Relaxed structures: Ba3ZrHf2O9

A uniaxial stress strained Ba3ZrHf2O9 along [001]. Positive strain is tensile. The atoms and the rest of the lattice relaxed, so that the only stress is the imposed one.

Ba3ZrHf2O9 (P4/mmm), -3% uniaxial strain along [001], relaxed in LDA (VASP):
{"group": "P4/mmm", "cell": {"a": 4.153, "c": 12.014}, "sites": [["Ba", "1a", 0, 0, 0], ["Ba", "2g", 0, 0, 0.3326], ["Hf", "2h", 0.5, 0.5, 0.1661], ["O", "1c", 0.5, 0.5, 0], ["O", "2e", 0, 0.5, 0.5], ["O", "2h", 0.5, 0.5, 0.3321], ["O", "4i", 0, 0.5, 0.1662], ["Zr", "1d", 0.5, 0.5, 0.5]]}

Ba3ZrHf2O9 (P4/mmm), -1.5% uniaxial strain along [001], relaxed in LDA (VASP):
{"group": "P4/mmm", "cell": {"a": 4.14, "c": 12.2}, "sites": [["Ba", "1a", 0, 0, 0], ["Ba", "2g", 0, 0, 0.3324], ["Hf", "2h", 0.5, 0.5, 0.166], ["O", "1c", 0.5, 0.5, 0], ["O", "2e", 0, 0.5, 0.5], ["O", "2h", 0.5, 0.5, 0.3319], ["O", "4i", 0, 0.5, 0.1661], ["Zr", "1d", 0.5, 0.5, 0.5]]}

Ba3ZrHf2O9 (P4/mmm), +1.5% uniaxial strain along [001], relaxed in LDA (VASP):
{"group": "P4/mmm", "cell": {"a": 4.116, "c": 12.572}, "sites": [["Ba", "1a", 0, 0, 0], ["Ba", "2g", 0, 0, 0.332], ["Hf", "2h", 0.5, 0.5, 0.1659], ["O", "1c", 0.5, 0.5, 0], ["O", "2e", 0, 0.5, 0.5], ["O", "2h", 0.5, 0.5, 0.3316], ["O", "4i", 0, 0.5, 0.166], ["Zr", "1d", 0.5, 0.5, 0.5]]}

Ba3ZrHf2O9 (P4/mmm), +3% uniaxial strain along [001], relaxed in LDA (VASP):
{"group": "P4/mmm", "cell": {"a": 4.105, "c": 12.757}, "sites": [["Ba", "1a", 0, 0, 0], ["Ba", "2g", 0, 0, 0.3318], ["Hf", "2h", 0.5, 0.5, 0.1658], ["O", "1c", 0.5, 0.5, 0], ["O", "2e", 0, 0.5, 0.5], ["O", "2h", 0.5, 0.5, 0.3314], ["O", "4i", 0, 0.5, 0.1659], ["Zr", "1d", 0.5, 0.5, 0.5]]}

Ba3ZrHf2O9 (P4/mmm), +3% uniaxial strain along [001], other dimensions held, relaxed in LDA (VASP):
{"group": "P4/mmm", "cell": {"a": 4.128, "c": 12.757}, "sites": [["Ba", "1a", 0, 0, 0], ["Ba", "2g", 0, 0, 0.3318], ["Hf", "2h", 0.5, 0.5, 0.1658], ["O", "1c", 0.5, 0.5, 0], ["O", "2e", 0, 0.5, 0.5], ["O", "2h", 0.5, 0.5, 0.3313], ["O", "4i", 0, 0.5, 0.1659], ["Zr", "1d", 0.5, 0.5, 0.5]]}
